Relaxed structures: YbAl2Ge2

Films of YbAl2Ge2 with (0001) faces were cut to different thicknesses. Each has the bulk's composition, and bare surfaces. The in-plane lattice was held at the bulk's, and all atoms relaxed.

YbAl2Ge2 (P-3m1), relaxed in r2SCAN+SOC:
{"group": "P-3m1", "cell": {"a": 4.18, "c": 6.84}, "sites": [["Al", "2d", "1/3", "2/3", 0.3651], ["Ge", "2d", "1/3", "2/3", 0.745], ["Yb", "1a", 0, 0, 0]]}

The (0001) surface of YbAl2Ge2 (P-3m1), 6.7 Å film, relaxed in r2SCAN (doubtful):
5
Lattice="4.1774 0 0 -2.0887 3.6177 0 0 0 17.8767" pbc="T T F"
Al 2.089 1.206 6.577
Ge 0 2.412 6.982
Yb 0 0 8.938
Ge 2.089 1.206 10.894
Al 0 2.412 11.3

The (0001) surface of YbAl2Ge2 (P-3m1), 6.7 Å film, relaxed in PBEsol:
5
Lattice="4.1737 0 0 -2.0869 3.6146 0 0 0 17.8767" pbc="T T F"
Al 2.087 1.205 6.642
Ge 0 2.41 7.067
Yb 0 0 8.938
Ge 2.087 1.205 10.81
Al 0 2.41 11.235

The (0001) surface of YbAl2Ge2 (P-3m1), 6.7 Å film, relaxed in r2SCAN+SOC:
5
Lattice="4.1801 0 0 -2.0901 3.6201 0 0 0 17.8767" pbc="T T F"
Al 2.09 1.207 6.589
Ge 0 2.413 6.992
Yb 0 0 8.938
Ge 2.09 1.207 10.885
Al 0 2.413 11.288

The (0001) surface of YbAl2Ge2 (P-3m1), 13.5 Å film, relaxed in r2SCAN (doubtful):
10
Lattice="4.1774 0 0 -2.0887 3.6177 0 0 0 24.6057" pbc="T T F"
Al 2.089 1.206 6.52
Ge 0 2.412 6.907
Yb 0 0 8.87
Ge 2.089 1.206 10.621
Al 0 2.412 11.382
Al 2.089 1.206 13.223
Ge 0 2.412 13.985
Yb 0 0 15.736
Ge 2.089 1.206 17.698
Al 0 2.412 18.085

The (0001) surface of YbAl2Ge2 (P-3m1), 13.5 Å film, relaxed in PBEsol:
10
Lattice="4.1737 0 0 -2.0869 3.6146 0 0 0 24.6057" pbc="T T F"
Al 2.087 1.205 6.67
Ge 0 2.41 7.068
Yb 0 0 8.944
Ge 2.087 1.205 10.619
Al 0 2.41 11.378
Al 2.087 1.205 13.228
Ge 0 2.41 13.987
Yb 0 0 15.662
Ge 2.087 1.205 17.537
Al 0 2.41 17.936

The (0001) surface of YbAl2Ge2 (P-3m1), 13.5 Å film, relaxed in r2SCAN+SOC:
10
Lattice="4.1801 0 0 -2.0901 3.6201 0 0 0 24.6057" pbc="T T F"
Al 2.09 1.207 6.57
Ge 0 2.413 6.946
Yb 0 0 8.893
Ge 2.09 1.207 10.627
Al 0 2.413 11.378
Al 2.09 1.207 13.227
Ge 0 2.413 13.978
Yb 0 0 15.713
Ge 2.09 1.207 17.659
Al 0 2.413 18.036

The (0001) surface of YbAl2Ge2 (P-3m1), 20.2 Å film, relaxed in r2SCAN (doubtful):
15
Lattice="4.1774 0 0 -2.0887 3.6177 0 0 0 31.3346" pbc="T T F"
Al 2.089 1.206 6.453
Ge 0 2.412 6.837
Yb 0 0 8.801
Ge 2.089 1.206 10.55
Al 0 2.412 11.311
Al 2.089 1.206 13.151
Ge 0 2.412 13.911
Yb 0 0 15.667
Ge 2.089 1.206 17.424
Al 0 2.412 18.183
Al 2.089 1.206 20.024
Ge 0 2.412 20.785
Yb 0 0 22.534
Ge 2.089 1.206 24.497
Al 0 2.412 24.881

The (0001) surface of YbAl2Ge2 (P-3m1), 20.2 Å film, relaxed in PBEsol:
15
Lattice="4.1737 0 0 -2.0869 3.6146 0 0 0 31.3346" pbc="T T F"
Al 2.087 1.205 6.686
Ge 0 2.41 7.08
Yb 0 0 8.952
Ge 2.087 1.205 10.629
Al 0 2.41 11.384
Al 2.087 1.205 13.238
Ge 0 2.41 13.994
Yb 0 0 15.667
Ge 2.087 1.205 17.341
Al 0 2.41 18.097
Al 2.087 1.205 19.951
Ge 0 2.41 20.705
Yb 0 0 22.383
Ge 2.087 1.205 24.254
Al 0 2.41 24.648

The (0001) surface of YbAl2Ge2 (P-3m1), 20.2 Å film, relaxed in r2SCAN+SOC:
15
Lattice="4.1801 0 0 -2.0901 3.6201 0 0 0 31.3346" pbc="T T F"
Al 2.09 1.207 6.518
Ge 0 2.413 6.893
Yb 0 0 8.843
Ge 2.09 1.207 10.576
Al 0 2.413 11.328
Al 2.09 1.207 13.175
Ge 0 2.413 13.924
Yb 0 0 15.667
Ge 2.09 1.207 17.411
Al 0 2.413 18.16
Al 2.09 1.207 20.006
Ge 0 2.413 20.759
Yb 0 0 22.492
Ge 2.09 1.207 24.441
Al 0 2.413 24.817
